Relaxed structures: Co4Ag5Cu3

The amount of Fe in Co4Ag5Cu3 was varied, by putting it in place of one Cu atom (site 3 of 3) in cells of 36 and 24 atoms. In each cell the atoms and the lattice relaxed.

Co4Ag5Cu3 (P3m1), spin-polarized, relaxed in r2SCAN:
{"group": "P3m1", "cell": {"a": 2.705, "c": 26.275}, "sites": [["Ag", "1a", 0, 0, 0.0037], ["Ag", "1a", 0, 0, 0.811], ["Ag", "1b", "1/3", "2/3", 0.1004], ["Ag", "1b", "1/3", "2/3", 0.423], ["Ag", "1c", "2/3", "1/3", 0.9069], ["Co", "1a", 0, 0, 0.654], ["Co", "1b", "1/3", "2/3", 0.724], ["Co", "1c", "2/3", "1/3", 0.2617], ["Co", "1c", "2/3", "1/3", 0.5837], ["Cu", "1a", 0, 0, 0.1862], ["Cu", "1a", 0, 0, 0.3372], ["Cu", "1a", 0, 0, 0.5083]]}

Fe substituting for Cu (site 3 of 3) in Co4Ag5Cu3 (P3m1), 11.1% Fe, spin-polarized, relaxed in r2SCAN:
{"group": "P31m", "cell": {"a": 4.684, "c": 26.281}, "sites": [["Ag", "1a", 0, 0, 0.1879], ["Ag", "1a", 0, 0, 0.9965], ["Ag", "2b", "1/3", "2/3", 0.1891], ["Ag", "2b", "1/3", "2/3", 0.9966], ["Ag", "3c", 0, 0.3335, 0.0928], ["Ag", "3c", 0, 0.6665, 0.9], ["Ag", "3c", 0, 0.6674, 0.5773], ["Co", "1a", 0, 0, 0.3481], ["Co", "2b", "1/3", "2/3", 0.3442], ["Co", "3c", 0, 0.3289, 0.7387], ["Co", "3c", 0, 0.3435, 0.4173], ["Co", "3c", 0, 0.6729, 0.2757], ["Cu", "1a", 0, 0, 0.6627], ["Cu", "1a", 0, 0, 0.8146], ["Cu", "2b", "1/3", "2/3", 0.4929], ["Cu", "2b", "1/3", "2/3", 0.6634], ["Cu", "2b", "1/3", "2/3", 0.8141], ["Fe", "1a", 0, 0, 0.4843]]}

Fe substituting for Cu (site 3 of 3) in Co4Ag5Cu3 (P3m1), 11.1% Fe, spin-polarized, relaxed in PBEsol:
{"group": "P31m", "cell": {"a": 4.635, "c": 25.968}, "sites": [["Ag", "1a", 0, 0, 0.1872], ["Ag", "1a", 0, 0, 0.9959], ["Ag", "2b", "1/3", "2/3", 0.1878], ["Ag", "2b", "1/3", "2/3", 0.996], ["Ag", "3c", 0, 0.3334, 0.0919], ["Ag", "3c", 0, 0.6666, 0.8999], ["Ag", "3c", 0, 0.6673, 0.5784], ["Co", "1a", 0, 0, 0.3467], ["Co", "2b", "1/3", "2/3", 0.3443], ["Co", "3c", 0, 0.3318, 0.7392], ["Co", "3c", 0, 0.3387, 0.4181], ["Co", "3c", 0, 0.6703, 0.2741], ["Cu", "1a", 0, 0, 0.6642], ["Cu", "1a", 0, 0, 0.8142], ["Cu", "2b", "1/3", "2/3", 0.4935], ["Cu", "2b", "1/3", "2/3", 0.6646], ["Cu", "2b", "1/3", "2/3", 0.8139], ["Fe", "1a", 0, 0, 0.4864]]}

Fe substituting for Cu (site 3 of 3) in Co4Ag5Cu3 (P3m1), 16.7% Fe, spin-polarized, relaxed in r2SCAN:
24
Lattice="2.7136 0 0 -1.3568 2.35 0 0 0 52.3836" pbc="T T T"
Ag 0 0 0.095
Ag 0 1.567 2.629
Cu 0 0 4.874
Co 1.357 0.783 6.854
Cu 0 0 8.832
Ag 0 1.567 11.082
Fe 0 0 13.411
Co 1.357 0.783 15.206
Co 0 0 17.148
Co 0 1.567 18.95
Ag 0 0 21.237
Ag 1.357 0.783 23.752
Ag 0 0 26.283
Ag 0 1.567 28.817
Cu 0 0 31.064
Co 1.357 0.783 33.043
Cu 0 0 35.022
Ag 0 1.567 37.27
Cu 0 0 39.507
Co 1.357 0.783 41.482
Co 0 0 43.323
Co 0 1.567 45.151
Ag 0 0 47.432
Ag 1.357 0.783 49.947

Fe substituting for Cu (site 3 of 3) in Co4Ag5Cu3 (P3m1), 16.7% Fe, spin-polarized, relaxed in PBEsol:
24
Lattice="2.6751 0 0 -1.3376 2.3167 0 0 0 51.9463" pbc="T T T"
Ag 0 0 0.117
Ag 0 1.544 2.615
Cu 0 0 4.847
Co 1.338 0.772 6.787
Cu 0 0 8.728
Ag 0 1.544 10.968
Fe 0 0 13.259
Co 1.338 0.772 15.068
Co 0 0 17.008
Co 0 1.544 18.834
Ag 0 0 21.084
Ag 1.338 0.772 23.575
Ag 0 0 26.073
Ag 0 1.544 28.571
Cu 0 0 30.802
Co 1.338 0.772 32.743
Cu 0 0 34.684
Ag 0 1.544 36.919
Cu 0 0 39.151
Co 1.338 0.772 41.107
Co 0 0 42.974
Co 0 1.544 44.828
Ag 0 0 47.075
Ag 1.338 0.772 49.565
